Relaxed structures: YTiZr2

The amount of Lu in YTiZr2 was varied, by putting it in place of one Zr atom (site 2 of 6) in cells of 48 and 12 atoms. In each cell the atoms and the lattice relaxed.

Lu substituting for Zr (site 2 of 6) in YTiZr2 (P3m1), 4.17% Lu, relaxed in PBE:
{"group": "P3m1", "cell": {"a": 6.525, "c": 31.013}, "sites": [["Lu", "1b", "1/3", "2/3", 0.831], ["Ti", "1a", 0, 0, 0.4211], ["Ti", "1a", 0, 0, 0.7538], ["Ti", "1a", 0, 0, 0.9083], ["Ti", "3d", 0.5001, 0.0002, 0.4212], ["Ti", "3d", 0.505, 0.0101, 0.7534], ["Ti", "3d", 0.5051, 0.0102, 0.9087], ["Y", "1a", 0, 0, 0.0756], ["Y", "1a", 0, 0, 0.2536], ["Y", "1a", 0, 0, 0.5873], ["Y", "3d", 0, 0.5, 0.2535], ["Y", "3d", 0.0002, 0.5001, 0.0756], ["Y", "3d", 0.0003, 0.5001, 0.5876], ["Zr", "1b", "1/3", "2/3", 0.1644], ["Zr", "1b", "1/3", "2/3", 0.3462], ["Zr", "1b", "1/3", "2/3", 0.4965], ["Zr", "1b", "1/3", "2/3", 0.6803], ["Zr", "1b", "1/3", "2/3", 0.9817], ["Zr", "3d", 0.3321, 0.166, 0.1646], ["Zr", "3d", 0.3321, 0.1661, 0.6786], ["Zr", "3d", 0.3321, 0.1661, 0.9834], ["Zr", "3d", 0.3329, 0.1665, 0.4964], ["Zr", "3d", 0.3332, 0.1666, 0.831], ["Zr", "3d", 0.3334, 0.1667, 0.3461]]}

Lu substituting for Zr (site 2 of 6) in YTiZr2 (P3m1), 16.7% Lu, relaxed in PBE:
12
Lattice="-1.6396 2.84 0 -1.6396 -2.84 0 0 0 31.1168" pbc="T T T"
Y -1.64 -0.947 2.407
Zr 0 0 5.158
Y -1.64 -0.947 7.908
Zr 0 0 10.764
Ti -1.64 -0.947 13.084
Zr 0 0 15.413
Y -1.64 -0.947 18.227
Zr 0 0 21.051
Ti -1.64 -0.947 23.35
Lu 0 0 25.859
Ti -1.64 -0.947 28.372
Zr 0 0 30.665
